Relaxed structures: InSb

In InSb, every In atom was replaced by Al or Ga. Each began in the structure of InSb, and the atoms and the lattice relaxed within its symmetry.

InSb (F-43m), relaxed in PW91 (GPAW):
{"group": "F-43m", "cell": {"a": 6.61}, "sites": [["In", "4a", 0, 0, 0], ["Sb", "4d", 0.25, 0.25, 0.75]]}

InSb (F-43m), relaxed in PBEsol+D3(BJ) (SIESTA):
{"group": "F-43m", "cell": {"a": 6.48}, "sites": [["In", "4a", 0, 0, 0], ["Sb", "4d", 0.25, 0.25, 0.75]]}

AlSb (F-43m), relaxed in PW91 (GPAW):
{"group": "F-43m", "cell": {"a": 6.213}, "sites": [["Al", "4a", 0, 0, 0], ["Sb", "4d", 0.25, 0.25, 0.75]]}

GaSb (F-43m), relaxed in PBEsol+D3(BJ) (SIESTA):
{"group": "F-43m", "cell": {"a": 6.085}, "sites": [["Ga", "4a", 0, 0, 0], ["Sb", "4d", 0.25, 0.25, 0.75]]}

GaSb (F-43m), held on the lattice of InSb, relaxed in PBEsol (VASP):
{"group": "F-43m", "cell": {"a": 6.522}, "sites": [["Ga", "4a", 0, 0, 0], ["Sb", "4d", 0.25, 0.25, 0.75]]}

GaSb (F-43m), held on the lattice of InSb, relaxed in PW91 (GPAW):
{"group": "F-43m", "cell": {"a": 6.61}, "sites": [["Ga", "4a", 0, 0, 0], ["Sb", "4d", 0.25, 0.25, 0.75]]}

GaSb (F-43m), held on the lattice of InSb, relaxed in PBEsol+D3(BJ) (SIESTA):
{"group": "F-43m", "cell": {"a": 6.48}, "sites": [["Ga", "4a", 0, 0, 0], ["Sb", "4d", 0.25, 0.25, 0.75]]}
